Relaxed structures: Sc3In2AlN6

In Sc3In2AlN6, every Al atom was replaced by Ga or Y. Each began in the structure of Sc3In2AlN6, and the atoms and the lattice relaxed within its symmetry.

Sc3In2AlN6 (P2/m), relaxed in LDA (GPAW):
{"group": "P2/m", "cell": {"a": 5.441, "b": 3.117, "c": 7.679, "beta": 90.38}, "sites": [["Al", "1a", 0, 0, 0], ["In", "2m", 0.332, 0, 0.3272], ["N", "1c", 0, 0, 0.5], ["N", "1h", 0.5, 0.5, 0.5], ["N", "2m", 0.318, 0, 0.842], ["N", "2n", 0.1504, 0.5, 0.1488], ["Sc", "1e", 0.5, 0.5, 0], ["Sc", "2n", 0.1636, 0.5, 0.6709]]}

Sc3In2GaN6 (P2/m), relaxed in r2SCAN (VASP):
{"group": "P2/m", "cell": {"a": 5.569, "b": 3.183, "c": 7.841, "beta": 90.59}, "sites": [["Ga", "1a", 0, 0, 0], ["In", "2m", 0.3312, 0, 0.3304], ["N", "1c", 0, 0, 0.5], ["N", "1h", 0.5, 0.5, 0.5], ["N", "2m", 0.3284, 0, 0.8373], ["N", "2n", 0.1526, 0.5, 0.1528], ["Sc", "1e", 0.5, 0.5, 0], ["Sc", "2n", 0.1654, 0.5, 0.6713]]}

Sc3In2GaN6 (P2/m), relaxed in PBEsol (VASP):
{"group": "P2/m", "cell": {"a": 5.548, "b": 3.165, "c": 7.805, "beta": 90.72}, "sites": [["Ga", "1a", 0, 0, 0], ["In", "2m", 0.3312, 0, 0.3299], ["N", "1c", 0, 0, 0.5], ["N", "1h", 0.5, 0.5, 0.5], ["N", "2m", 0.3288, 0, 0.8372], ["N", "2n", 0.1518, 0.5, 0.1523], ["Sc", "1e", 0.5, 0.5, 0], ["Sc", "2n", 0.1657, 0.5, 0.6709]]}

Sc3In2YN6 (P2/m), relaxed in r2SCAN (VASP):
{"group": "P2/m", "cell": {"a": 5.697, "b": 3.281, "c": 7.998, "beta": 90.68}, "sites": [["In", "2m", 0.3335, 0, 0.33], ["N", "1c", 0, 0, 0.5], ["N", "1h", 0.5, 0.5, 0.5], ["N", "2m", 0.3322, 0, 0.8323], ["N", "2n", 0.1712, 0.5, 0.1683], ["Sc", "1e", 0.5, 0.5, 0], ["Sc", "2n", 0.1728, 0.5, 0.6599], ["Y", "1a", 0, 0, 0]]}

Sc3In2YN6 (P2/m), relaxed in PBEsol (VASP):
{"group": "P2/m", "cell": {"a": 5.666, "b": 3.261, "c": 7.945, "beta": 90.81}, "sites": [["In", "2m", 0.3333, 0, 0.3294], ["N", "1c", 0, 0, 0.5], ["N", "1h", 0.5, 0.5, 0.5], ["N", "2m", 0.3309, 0, 0.8327], ["N", "2n", 0.171, 0.5, 0.1672], ["Sc", "1e", 0.5, 0.5, 0], ["Sc", "2n", 0.1732, 0.5, 0.6598], ["Y", "1a", 0, 0, 0]]}

Sc3In2YN6 (P2/m), relaxed in LDA (GPAW):
{"group": "P2/m", "cell": {"a": 5.604, "b": 3.226, "c": 7.856, "beta": 90.83}, "sites": [["In", "2m", 0.3332, 0, 0.3294], ["N", "1c", 0, 0, 0.5], ["N", "1h", 0.5, 0.5, 0.5], ["N", "2m", 0.331, 0, 0.8326], ["N", "2n", 0.1713, 0.5, 0.1675], ["Sc", "1e", 0.5, 0.5, 0], ["Sc", "2n", 0.1734, 0.5, 0.6596], ["Y", "1a", 0, 0, 0]]}
